Relaxed structures: Bi2Sb2STe5

In Bi2Sb2STe5, a fraction x of the Sb atoms was replaced by In. Every composition used one cell of 10 atoms with 2 of these sites, and the atoms and the lattice relaxed.

Bi2Sb2STe5 (P2/m), relaxed in r2SCAN+D3(BJ) (VASP):
{"group": "P2/m", "cell": {"a": 7.377, "b": 4.272, "c": 10.535, "beta": 103.46}, "sites": [["Bi", "2m", 0.382, 0, 0.19], ["S", "1a", 0, 0, 0], ["Sb", "2n", 0.0967, 0.5, 0.8274], ["Te", "1e", 0.5, 0.5, 0], ["Te", "2m", 0.2091, 0, 0.6631], ["Te", "2n", 0.2746, 0.5, 0.3644]]}

Bi2Sb2STe5 (P2/m), relaxed in rev-vdW-DF2 (VASP):
{"group": "P2/m", "cell": {"a": 7.424, "b": 4.301, "c": 10.384, "beta": 103.65}, "sites": [["Bi", "2m", 0.3828, 0, 0.1937], ["S", "1a", 0, 0, 0], ["Sb", "2n", 0.0953, 0.5, 0.8248], ["Te", "1e", 0.5, 0.5, 0], ["Te", "2m", 0.2073, 0, 0.6556], ["Te", "2n", 0.2772, 0.5, 0.3731]]}

Bi2InSbSTe5 (Pm), relaxed in rev-vdW-DF2 (VASP):
{"group": "Pm", "cell": {"a": 7.417, "b": 4.289, "c": 10.302, "beta": 103.5}, "sites": [["Bi", "1a", 0.3751, 0, 0.1901], ["Bi", "1a", 0.6101, 0, 0.8005], ["In", "1b", 0.0978, 0.5, 0.8267], ["S", "1a", 0.0141, 0, 0.9895], ["Sb", "1b", 0.9018, 0.5, 0.1816], ["Te", "1a", 0.2103, 0, 0.6591], ["Te", "1a", 0.7899, 0, 0.347], ["Te", "1b", 0.2741, 0.5, 0.3754], ["Te", "1b", 0.4941, 0.5, 0.9988], ["Te", "1b", 0.7328, 0.5, 0.6314]]}

Bi2In2STe5 (P2/m), unstable to distortion according to a learned potential, relaxed in rev-vdW-DF2 (VASP):
{"group": "P2/m", "cell": {"a": 7.382, "b": 4.291, "c": 10.251, "beta": 104.13}, "sites": [["Bi", "2m", 0.3883, 0, 0.1977], ["In", "2n", 0.097, 0.5, 0.8208], ["S", "1a", 0, 0, 0], ["Te", "1e", 0.5, 0.5, 0], ["Te", "2m", 0.2062, 0, 0.6559], ["Te", "2n", 0.2747, 0.5, 0.3712]]}
